Relaxed structures: Cd4ZnS4Se

Films of Cd4ZnS4Se were cut with (010) or (100) faces. Each has the bulk's composition, and bare surfaces. Indices refer to the conventional cell of the ordered crystal (Imm2). On the tetragonal axes of the simpler crystal in which S and Se aren't told apart, (010) is of the type {100} and (100) is of the type {100}. The in-plane lattice was held at the bulk's, and all atoms relaxed.

Cd4ZnS4Se (Imm2), relaxed in HSE06:
{"group": "Imm2", "cell": {"a": 4.12, "b": 4.121, "c": 29.382}, "sites": [["Cd", "2a", 0, 0, 0.0054], ["Cd", "2a", 0, 0, 0.1907], ["Cd", "2a", 0, 0, 0.4038], ["Cd", "2a", 0, 0, 0.8021], ["S", "2b", 0, 0.5, 0.1397], ["S", "2b", 0, 0.5, 0.353], ["S", "2b", 0, 0.5, 0.5563], ["S", "2b", 0, 0.5, 0.9546], ["Se", "2b", 0, 0.5, 0.7464], ["Zn", "2a", 0, 0, 0.5979]]}

Cd4ZnS4Se (Imm2), relaxed in PBEsol:
{"group": "Imm2", "cell": {"a": 4.073, "b": 4.074, "c": 29.094}, "sites": [["Cd", "2a", 0, 0, 0.0057], ["Cd", "2a", 0, 0, 0.1903], ["Cd", "2a", 0, 0, 0.404], ["Cd", "2a", 0, 0, 0.8022], ["S", "2b", 0, 0.5, 0.1392], ["S", "2b", 0, 0.5, 0.3531], ["S", "2b", 0, 0.5, 0.5566], ["S", "2b", 0, 0.5, 0.9548], ["Se", "2b", 0, 0.5, 0.7462], ["Zn", "2a", 0, 0, 0.5979]]}

The (010) surface of Cd4ZnS4Se (Imm2), 8.1 Å film, relaxed in HSE06:
40
Lattice="4.1205 0 0 0 29.3816 0 0 0 19.1108" pbc="T T F"
S 0 10.353 6.24
Se 0 21.932 6.167
S 0 3.968 6.339
S 0 27.951 6.311
S 0 16.357 6.492
Cd 2.06 9.14 6.821
Zn 2.06 3.084 6.961
Cd 2.06 15.129 7.029
Cd 2.06 20.627 6.976
Cd 2.06 26.763 6.954
Cd 0 5.551 8.291
Cd 0 11.717 8.346
Cd 0 23.415 8.32
Cd 0 0.011 8.358
Se 2.06 7.184 8.525
Zn 0 17.543 8.478
S 2.06 1.499 8.633
S 2.06 13.203 8.606
S 2.06 18.79 8.648
S 2.06 24.907 8.615
S 0 4.1 10.463
S 0 10.217 10.496
S 0 16.19 10.478
S 0 27.894 10.505
Zn 2.06 2.852 10.632
Se 0 21.875 10.585
Cd 2.06 8.724 10.791
Cd 2.06 14.701 10.752
Cd 2.06 20.242 10.82
Cd 2.06 26.408 10.765
Cd 0 0.438 12.081
Cd 0 5.936 12.135
Zn 0 17.775 12.149
Cd 0 12.072 12.157
Cd 0 23.831 12.29
S 2.06 1.666 12.619
S 2.06 13.26 12.8
S 2.06 18.659 12.772
Se 2.06 7.242 12.944
S 2.06 25.044 12.871

The (010) surface of Cd4ZnS4Se (Imm2), 8.1 Å film, relaxed in PBEsol:
40
Lattice="4.0734 0 0 0 29.0944 0 0 0 19.1108" pbc="T T F"
Se 0 21.717 6.16
S 0 10.254 6.257
S 0 27.699 6.316
S 0 3.933 6.355
S 0 16.199 6.503
Cd 2.037 9.062 6.906
Zn 2.037 3.078 7.022
Cd 2.037 20.441 7.034
Cd 2.037 26.533 7.024
Cd 2.037 14.989 7.104
Cd 0 5.475 8.314
Cd 0 23.174 8.303
Cd 0 0.011 8.364
Cd 0 11.583 8.361
Zn 0 17.361 8.477
Se 2.037 7.101 8.572
S 2.037 13.058 8.638
S 2.037 24.653 8.624
S 2.037 1.489 8.658
S 2.037 18.586 8.653
S 0 4.039 10.458
S 0 10.105 10.487
S 0 16.036 10.452
Se 0 21.649 10.539
S 0 27.605 10.473
Zn 2.037 2.814 10.634
Cd 2.037 14.559 10.747
Cd 2.037 8.627 10.807
Cd 2.037 20.023 10.797
Cd 2.037 26.13 10.75
Cd 0 0.442 12.007
Cd 0 5.894 12.076
Cd 0 11.985 12.087
Zn 0 17.625 12.089
Cd 0 23.609 12.204
S 2.037 1.652 12.608
S 2.037 13.152 12.794
S 2.037 18.48 12.756
S 2.037 24.801 12.854
Se 2.037 7.17 12.95

The (010) surface of Cd4ZnS4Se (Imm2), 8.1 Å film, relaxed in r2SCAN:
40
Lattice="4.1064 0 0 0 29.3678 0 0 0 19.1108" pbc="T T F"
Se 0 21.919 6.149
S 0 10.348 6.239
S 0 3.944 6.343
S 0 27.952 6.302
S 0 16.364 6.493
Cd 2.053 9.143 6.87
Zn 2.053 3.089 6.992
Cd 2.053 20.623 6.997
Cd 2.053 26.771 6.991
Cd 2.053 15.138 7.071
Cd 0 5.527 8.297
Cd 0 11.705 8.346
Cd 0 23.392 8.303
Cd 0 0.02 8.351
Se 2.053 7.166 8.547
Zn 0 17.535 8.471
S 2.053 13.194 8.624
S 2.053 18.766 8.645
S 2.053 24.888 8.621
S 2.053 1.51 8.652
S 0 4.082 10.466
S 0 10.204 10.49
S 0 16.194 10.459
S 0 27.878 10.487
Zn 2.053 2.851 10.64
Se 0 21.849 10.563
Cd 2.053 8.708 10.807
Cd 2.053 14.703 10.76
Cd 2.053 20.21 10.814
Cd 2.053 26.389 10.764
Cd 0 0.454 12.039
Cd 0 5.939 12.114
Cd 0 12.087 12.12
Zn 0 17.773 12.119
Cd 0 23.827 12.241
S 2.053 1.68 12.618
S 2.053 13.269 12.809
S 2.053 18.628 12.768
S 2.053 25.032 12.872
Se 2.053 7.235 12.961

The (100) surface of Cd4ZnS4Se (Imm2), 8.1 Å film, relaxed in HSE06:
40
Lattice="29.3816 0 0 0 4.1207 0 0 0 19.1104" pbc="T T F"
S 25.186 0 6.09
Se 7.309 0 6.326
S 1.902 0 6.406
S 13.255 0 6.406
S 18.704 0 6.355
Cd 19.96 2.06 6.82
Cd 26.354 2.06 6.762
Cd 14.48 2.06 6.973
Zn 2.771 2.06 7.052
Cd 8.596 2.06 7.162
Cd 23.668 0 8.079
Cd 0.273 0 8.326
Zn 17.61 0 8.397
Se 22.04 2.06 8.37
Cd 5.821 0 8.474
Cd 11.911 0 8.519
S 28.159 2.06 8.476
S 16.371 2.06 8.592
S 4.325 2.06 8.755
S 10.43 2.06 8.836
S 25.12 0 10.275
S 19.016 0 10.356
S 1.68 0 10.519
S 13.468 0 10.635
Cd 20.512 2.06 10.637
Cd 26.602 2.06 10.591
Se 7.349 0 10.74
Zn 2.919 2.06 10.714
Cd 14.964 2.06 10.785
Cd 8.977 2.06 11.031
Cd 23.287 0 11.948
Zn 17.461 0 12.058
Cd 29.171 0 12.137
Cd 5.269 0 12.291
Cd 11.663 0 12.348
S 16.593 2.06 12.705
S 27.946 2.06 12.705
S 4.013 2.06 12.756
Se 21.999 2.06 12.784
S 10.495 2.06 13.021

The (100) surface of Cd4ZnS4Se (Imm2), 8.1 Å film, relaxed in PBEsol:
40
Lattice="29.0944 0 0 0 4.0736 0 0 0 19.1104" pbc="T T F"
S 24.937 0 6.096
Se 7.231 0 6.335
S 1.886 0 6.412
S 13.12 0 6.409
S 18.506 0 6.374
Cd 26.078 2.037 6.836
Cd 19.751 2.037 6.898
Cd 14.323 2.037 7.046
Zn 2.725 2.037 7.103
Cd 8.49 2.037 7.234
Cd 23.453 0 8.087
Cd 0.29 0 8.333
Zn 17.447 0 8.408
Se 21.835 2.037 8.404
Cd 5.768 0 8.473
Cd 11.809 0 8.519
S 27.897 2.037 8.501
S 16.23 2.037 8.611
S 4.283 2.037 8.772
S 10.34 2.037 8.857
S 18.83 0 10.339
S 24.887 0 10.254
S 1.682 0 10.499
S 13.35 0 10.609
Cd 20.315 2.037 10.638
Cd 26.356 2.037 10.591
Se 7.288 0 10.706
Zn 2.899 2.037 10.703
Cd 14.837 2.037 10.777
Cd 8.906 2.037 11.024
Cd 23.037 0 11.876
Zn 17.272 0 12.007
Cd 28.87 0 12.065
Cd 5.204 0 12.212
Cd 11.531 0 12.275
S 3.959 2.037 12.736
S 16.433 2.037 12.698
S 27.667 2.037 12.702
Se 21.779 2.037 12.776
S 10.39 2.037 13.014

The (100) surface of Cd4ZnS4Se (Imm2), 8.1 Å film, relaxed in r2SCAN:
40
Lattice="29.3678 0 0 0 4.1067 0 0 0 19.1104" pbc="T T F"
S 25.175 0 6.083
Se 7.299 0 6.323
S 1.927 0 6.405
S 13.248 0 6.39
S 18.673 0 6.362
Cd 26.331 2.053 6.803
Cd 19.929 2.053 6.868
Cd 14.469 2.053 7
Zn 2.766 2.053 7.077
Cd 8.575 2.053 7.202
Cd 23.662 0 8.074
Cd 0.294 0 8.322
Zn 17.599 0 8.397
Se 22.03 2.053 8.386
Cd 5.813 0 8.466
Cd 11.918 0 8.51
S 28.161 2.053 8.489
S 16.377 2.053 8.597
S 4.313 2.053 8.77
S 10.434 2.053 8.849
S 18.997 0 10.341
S 25.117 0 10.262
S 1.693 0 10.513
S 13.477 0 10.621
Cd 20.497 2.053 10.645
Cd 26.602 2.053 10.601
Se 7.347 0 10.724
Zn 2.915 2.053 10.713
Cd 14.978 2.053 10.789
Cd 8.979 2.053 11.037
Cd 23.259 0 11.908
Zn 17.45 0 12.033
Cd 29.153 0 12.111
Cd 5.245 0 12.243
Cd 11.647 0 12.308
S 3.989 2.053 12.748
S 16.611 2.053 12.706
S 27.932 2.053 12.72
Se 21.983 2.053 12.788
S 10.491 2.053 13.028
